KAgO (P63/mmc)

KAgO was built from KCuO (P63/mmc; itself made from KCuSe by substitution) by replacing Cu by Ag.

How was it computed?
The geometry is from PBEsol (Quantum ESPRESSO, 50 Ry cutoff) under symmetry constraints. Values from the machine-learned potential SevenNet-0 follow a separate relaxation.

Computing times, on virtual CPUs of a shared server
Method | k-points | One run
PBEsol (Quantum ESPRESSO) | 8×8×3 | 5 min on 1 CPU
SevenNet-0 | n/a | under 1 s on 1 CPU
One run is the wall time to compute the 6-atom cell from scratch, at fixed geometry with those k-points, plus any analysis of its bands, orbitals and charges, which differs between methods.

A machine-learned potential finds that this structure, once disturbed, distorts and gains at least 208 meV per atom.

What does the calculation predict?
Method | Formation energy (eV/atom) | Volume per atom (Å³)
PBEsol | −0.495 | 18.49
SevenNet-0 | −0.531 | 20.43

It has no band gap in PBEsol.

What is known of its stability?
At 0 K, SevenNet-0 finds it unstable against strain.

Where are the atoms?
{"space_group": "P63/mmc (No. 194)", "abc_angstrom": [3.868, 3.868, 8.562], "angles": [90, 90, 120], "sites": [["O", "2c", 0.3333, 0.6667, 0.25], ["K", "2a", 0, 0, 0], ["Ag", "2d", 0.6667, 0.3333, 0.25]]}